Tetragonal Nb3Zn2In from first principles

Nb3Zn2In was derived from Hf3Zn2In (P4/mmm) by replacing Hf by Nb.

How was it computed?
Our DFT code relaxed the cell in r2SCAN, with our DFT code's soft PAW datasets, plane waves to 500 eV, Gaussian smearing of 0.1 eV. A copy was also relaxed with the hybrid HSE06 (our DFT code), PBEsol (our DFT code) and the machine-learned potential MACE-MPA-0.

Computing times, on virtual CPUs of a shared AMD EPYC server
Method | k-points | One run
r2SCAN (our DFT code) | 13×13×3 | 32 s on 1 CPU
r2SCAN (GPAW) | 13×13×3 | not given
PBEsol (our DFT code) | 13×13×3 | 20 s on 1 CPU
r2SCAN-L (VASP) | 13×13×3 | not given
r2SCAN+SOC (our DFT code) | 13×13×3 | 1.7 min on 2 CPUs
HSE06 (our DFT code) | 11×11×3 | 29 s on 4 CPUs
MACE-MPA-0 | n/a | under 1 s on 1 CPU
PBEsol+DMFT (w2dynamics) | 16×16×4 | not given
One run is the wall time to compute the 6-atom cell from scratch, at fixed geometry with those k-points, plus any analysis of its bands, orbitals and charges, which differs between methods. DMFT's k-points and times are for primitive cells, which can have fewer atoms, and one run covers its bands and all the iterations of its loop.

HSE06 tends to make a metal's bands too wide and its moments too large, so a GGA is often nearer to measurement. The density of states is a broadened average over interpolated bands, and can be 20% or more from the value at the Fermi level itself.

Where are the atoms?
data_Nb3Zn2In
_symmetry_space_group_name_H-M 'P4/mmm'
_symmetry_Int_Tables_number 123
_cell_length_a 2.891
_cell_length_b 2.891
_cell_length_c 12.225
_cell_angle_alpha 90
_cell_angle_beta 90
_cell_angle_gamma 90
loop_
_atom_site_label
_atom_site_fract_x
_atom_site_fract_y
_atom_site_fract_z
Zn1 0.5 0.5 0.157
In1 0.5 0.5 0.5
Nb1 0 0 0
Nb2 0 0 0.3136

What does the calculation predict?
Property | r2SCAN | HSE06 | PBEsol | MACE-MPA-0
Formation energy (eV/atom) | −0.090 | −0.086 | −0.048 | −0.039
Volume per atom (Å³) | 17.03 | 17.05 | 16.63 | 17.25
Bulk modulus (GPa) | n/a | 149 | 155 | 151
Density of states at E_F (states/eV per atom) | 0.46 | 0.36 | 0.49 | n/a
Shear modulus (GPa) | n/a | 67 | n/a | 60
Debye temperature from elasticity (K) | n/a | 362 | n/a | 346
Highest phonon at Γ (cm⁻¹) | 243 | 239 | 245 | 214

It has no band gap in r2SCAN, and the states at the Fermi level are mainly Nb d. It has none in HSE06 either. Dynamical mean-field theory (PBEsol+DMFT in w2dynamics; U = 3 eV and J = 0.48 eV on Nb d) describes the paramagnet at 600 K. Such results depend on U and J. The paramagnet is a Fermi liquid. It has a mass enhancement of 1.1 and no large unscreened d moment.

What is known of its stability?
At 0 K, r2SCAN finds no imaginary vibration at the zone centre.